Relaxed structures: Ag3AsS4

The amount of Bi in Ag3AsS4 was varied, by putting it in place of one As atom in cells of 64 and 32 atoms. In each cell the atoms and the lattice relaxed.

Bi substituting for As in Ag3AsS4 (Pmn21), 12.5% Bi, relaxed in HSE06:
64
Lattice="-7.9626 -7.0167 6.6759 7.9626 7.0248 6.6844 -7.9626 7.0167 -6.6759" pbc="T T T"
S -7.963 5.98 -4.028
Ag -3.906 8.047 -3.229
Ag -9.929 4.679 -3.074
Ag -5.996 4.679 -3.074
S -7.963 1.315 -1.007
S -11.939 0.748 -0.63
S -3.986 0.748 -0.63
S -4.034 7.791 -0.641
S -10.142 4.682 -0.541
S -5.783 4.682 -0.541
S -2.185 4.744 -0.539
S -2.208 11.69 -0.528
Ag 0 12.97 0.096
Ag -2.089 2.273 0.214
As -4.001 5.76 0.158
Ag -7.963 5.946 0.191
Ag 0 6.048 0.164
Ag -2.095 9.211 0.232
Ag -10.036 2.214 0.255
Ag -5.889 2.214 0.255
S -4.031 5.743 2.336
S -11.951 -1.297 2.356
S -3.975 -1.297 2.356
S -7.963 -0.738 2.692
S -2.014 2.438 2.743
S 2.014 2.438 2.743
S 0 6.213 2.746
S -9.744 2.349 2.786
S -6.181 2.349 2.786
S -7.963 6.28 2.782
S -1.802 9.279 2.768
S 1.802 9.279 2.768
Ag -4.057 1.03 3.447
As -7.963 1.292 3.496
Bi 0 1.253 3.536
Ag -3.983 8.026 3.482
Ag 3.983 8.026 3.482
As 0 8.263 3.499
Ag -9.876 -2.16 3.612
Ag -6.049 -2.16 3.612
Ag -9.874 4.794 3.628
Ag -6.051 4.794 3.628
Ag -1.988 4.852 3.624
Ag 1.988 4.852 3.624
S -7.963 1.324 5.677
S -7.963 -5.733 5.754
S -3.929 0.775 6.034
S 0 1.315 5.986
S -5.777 -2.273 6.137
S -5.754 4.673 6.148
S -2.177 4.699 6.163
S 2.177 4.699 6.163
As -3.962 -1.257 6.834
Ag 0 6.025 6.786
Ag -5.874 -4.744 6.89
Ag -5.868 2.195 6.908
As -3.975 5.744 6.859
As 3.975 5.744 6.859
Ag -2.095 2.268 7.072
Ag 2.095 2.268 7.072
S -3.932 -1.274 9.012
S -1.802 2.361 9.589
S 1.802 2.361 9.589
As 0 1.296 10.254

Bi substituting for As in Ag3AsS4 (Pmn21), 12.5% Bi, relaxed in PBEsol:
64
Lattice="-7.7831 -6.8978 6.5588 7.7831 6.8956 6.5565 -7.7831 6.8978 -6.5588" pbc="T T T"
S -7.783 5.781 -4.042
Ag -3.827 7.92 -3.185
Ag -9.681 4.602 -3.005
Ag -5.885 4.602 -3.005
S -7.783 1.29 -0.914
S -11.694 0.811 -0.659
S -3.872 0.811 -0.659
S -3.973 7.726 -0.679
S -9.86 4.544 -0.548
S -5.707 4.544 -0.548
S -2.068 4.641 -0.548
S -2.111 11.426 -0.55
Ag 0 12.668 0.026
Ag -7.783 5.798 0.095
Ag -2.015 2.256 0.223
As -3.914 5.675 0.156
Ag 0 5.933 0.152
Ag -2.072 9.032 0.233
Ag -9.825 2.158 0.265
Ag -5.741 2.158 0.265
S -11.692 -1.273 2.391
S -3.874 -1.273 2.391
S -3.97 5.649 2.363
S -7.783 -0.796 2.588
S -7.783 6.115 2.641
S -9.583 2.332 2.721
S -5.983 2.332 2.721
S -2.044 2.447 2.674
S 2.044 2.447 2.674
S 0 6.02 2.658
S -1.823 9.14 2.695
S 1.823 9.14 2.695
Ag -3.956 1.022 3.374
As -7.783 1.248 3.437
Ag -3.893 7.911 3.395
Ag 3.893 7.911 3.395
As 0 8.093 3.433
Bi 0 1.208 3.473
Ag -9.648 -2.108 3.558
Ag -5.918 -2.108 3.558
Ag -9.6 4.696 3.563
Ag -5.966 4.696 3.563
Ag -1.96 4.774 3.557
Ag 1.96 4.774 3.557
S -7.783 -5.673 5.731
S -7.783 1.301 5.65
S -3.81 0.828 5.88
S -5.715 -2.256 6.011
S 0 1.285 5.98
S -5.672 4.528 6.009
S -2.072 4.586 6.025
S 2.072 4.586 6.025
Ag 0 5.887 6.63
As -3.869 -1.223 6.715
As -3.891 5.658 6.734
As 3.891 5.658 6.734
Ag -5.768 -4.642 6.782
Ag -5.711 2.134 6.792
Ag -2.047 2.254 6.966
Ag 2.047 2.254 6.966
S -3.813 -1.249 8.922
S -1.828 2.363 9.416
S 1.828 2.363 9.416
As 0 1.255 10.067

Bi substituting for As in Ag3AsS4 (Pmn21), 12.5% Bi, relaxed in r2SCAN:
64
Lattice="-7.8699 -6.9953 6.6413 7.8699 7.0015 6.6479 -7.8699 6.9953 -6.6413" pbc="T T T"
S -7.87 5.957 -4.08
Ag -9.762 4.683 -3.031
Ag -5.978 4.683 -3.031
S -7.87 1.327 -0.976
S -11.821 0.731 -0.672
S -3.919 0.731 -0.672
S -4.019 7.753 -0.69
S -10.006 4.604 -0.534
S -5.734 4.604 -0.534
S -2.127 4.705 -0.529
S -2.171 11.586 -0.528
Ag 0 12.846 0.017
Ag -7.87 5.882 0.085
Ag 0 6.034 0.148
Ag -2.076 2.257 0.235
As -3.959 5.728 0.161
Ag -2.124 9.128 0.248
Ag -9.97 2.155 0.284
Ag -5.77 2.155 0.284
S -4.009 5.731 2.347
S -11.822 -1.302 2.371
S -3.918 -1.302 2.371
S -7.87 -0.712 2.621
S -2.028 2.483 2.731
S 2.028 2.483 2.731
S 0 6.187 2.711
S -7.87 6.297 2.689
S -1.804 9.279 2.748
S 1.804 9.279 2.748
S -9.653 2.39 2.776
S -6.087 2.39 2.776
Ag -11.726 1.04 3.38
Ag -4.014 1.04 3.38
Ag -3.945 8.037 3.413
Ag 3.945 8.037 3.413
As -7.87 1.307 3.481
Bi 0 1.259 3.528
As 0 8.24 3.485
Ag -9.728 -2.092 3.624
Ag -6.012 -2.092 3.624
Ag -9.685 4.815 3.635
Ag -6.055 4.815 3.635
Ag -1.971 4.869 3.628
Ag 1.971 4.869 3.628
S -7.87 1.334 5.672
S -7.87 -5.747 5.759
S -3.851 0.757 5.951
S 0 1.317 6.012
S -5.743 -2.29 6.112
S -5.699 4.591 6.114
S -2.126 4.644 6.136
S 2.126 4.644 6.136
Ag 0 5.987 6.69
As -3.911 -1.267 6.802
As -3.931 5.71 6.828
As 3.931 5.71 6.828
Ag -5.794 -4.738 6.877
Ag -5.746 2.133 6.889
Ag -2.103 2.24 7.088
Ag 2.103 2.24 7.088
S -3.861 -1.264 8.989
S -1.806 2.417 9.567
S 1.806 2.417 9.567
As 0 1.312 10.212

Bi substituting for As in Ag3AsS4 (Pmn21), 25% Bi, relaxed in HSE06:
32
Lattice="0 7.0393 -6.6948 0 -7.0548 -6.7111 -8.0075 -0.0077 -6.7029" pbc="T T T"
S -4.025 0.75 -14.055
S -5.825 -2.308 -13.938
As -4.006 -1.281 -13.25
Ag -5.896 -4.799 -13.226
Ag -5.885 2.246 -13.065
S -3.952 -1.287 -11.07
S -4.055 5.76 -11.062
S 0 -1.038 -10.772
S -5.992 -4.613 -10.687
S -2.015 2.434 -10.679
S -6.209 2.28 -10.538
Ag -3.975 -6.035 -9.941
Ag -4.032 1.012 -9.932
Bi 0 1.254 -9.88
Ag -1.955 -2.309 -9.766
Ag -5.983 -2.196 -9.803
Ag -6.053 4.738 -9.757
Ag -2.024 4.851 -9.795
S 0 -5.768 -7.658
S -3.983 0.758 -7.352
S 0 1.33 -7.428
S -5.771 -2.355 -7.266
S -2.237 4.692 -7.257
S -2.182 -2.3 -7.235
Ag 0 5.96 -6.63
Ag -2.111 -4.791 -6.523
As -4.002 -1.274 -6.547
Ag 0 -1.024 -6.461
Ag -2.123 2.254 -6.362
S 0 -0.808 -3.88
S -1.798 2.288 -3.835
As 0 1.246 -3.133

Bi substituting for As in Ag3AsS4 (Pmn21), 25% Bi, relaxed in PBEsol:
32
Lattice="0 6.9161 -6.586 0 -6.9179 -6.5879 -7.8294 -0.0009 -6.587" pbc="T T T"
S -3.943 0.832 -13.846
S -5.757 -2.282 -13.715
Ag -5.775 -4.69 -12.984
As -3.916 -1.222 -13.017
Ag -5.751 2.231 -12.809
S -3.852 -1.246 -10.805
S -3.978 5.671 -10.804
S 0 -1.11 -10.671
S -5.793 -4.468 -10.524
S -2.037 2.449 -10.523
S -6.001 2.276 -10.355
Ag -3.908 -5.9 -9.763
Ag -3.921 1.017 -9.762
Bi 0 1.213 -9.707
Ag -1.888 -2.25 -9.583
Ag -5.854 -2.143 -9.627
Ag -5.941 4.667 -9.582
Ag -1.976 4.774 -9.626
S 0 -5.679 -7.447
S -3.886 0.833 -7.259
S -5.695 -2.346 -7.163
S 0 1.323 -7.203
S -2.135 4.571 -7.162
S -2.072 -2.281 -7.128
Ag 0 5.803 -6.571
Ag -2.054 -4.689 -6.397
As -3.914 -1.221 -6.43
Ag 0 -1.022 -6.395
Ag -2.079 2.232 -6.222
S 0 -0.864 -3.865
S -1.828 2.277 -3.768
As 0 1.207 -3.08

Bi substituting for As in Ag3AsS4 (Pmn21), 25% Bi, relaxed in r2SCAN:
32
Lattice="0 7.0129 -6.6678 0 -7.0264 -6.6819 -7.9194 -0.0067 -6.6749" pbc="T T T"
S -3.981 0.748 -14.037
S -5.798 -2.322 -13.87
Ag -5.813 -4.792 -13.16
As -3.961 -1.282 -13.194
Ag -5.78 2.2 -12.953
S -3.885 -1.28 -11.003
S -4.035 5.74 -10.996
S 0 -1.039 -10.816
S -5.893 -4.541 -10.655
S -2.026 2.478 -10.648
S -6.116 2.312 -10.467
Ag -3.942 -5.993 -9.935
Ag -3.977 1.026 -9.928
Ag -5.919 -2.157 -9.752
Bi 0 1.259 -9.836
Ag -1.87 -2.26 -9.686
Ag -6.05 4.76 -9.679
Ag -2 4.862 -9.745
S 0 -5.777 -7.59
S -3.938 0.754 -7.362
S 0 1.368 -7.348
S -5.713 -2.404 -7.247
S -2.122 -2.315 -7.195
S -2.206 4.616 -7.24
Ag 0 5.843 -6.688
Ag -2.107 -4.786 -6.486
As -3.959 -1.275 -6.519
Ag 0 -1.001 -6.473
Ag -2.14 2.207 -6.278
S 0 -0.804 -3.894
S -1.804 2.319 -3.792
As 0 1.245 -3.105
